Relaxed structures: Pt3Sn

In Pt3Sn, every Sn atom was replaced by Ag or In. Each began in the structure of Pt3Sn, and the atoms and the lattice relaxed within its symmetry.

Pt3Ag (Pm-3m), held on the lattice of Pt3Sn, relaxed in r2SCAN (VASP):
{"group": "Pm-3m", "cell": {"a": 4.03}, "sites": [["Ag", "1a", 0, 0, 0], ["Pt", "3c", 0, 0.5, 0.5]]}

Pt3Ag (Pm-3m), held on the lattice of Pt3Sn, relaxed in LAK (VASP):
{"group": "Pm-3m", "cell": {"a": 4.079}, "sites": [["Ag", "1a", 0, 0, 0], ["Pt", "3c", 0, 0.5, 0.5]]}
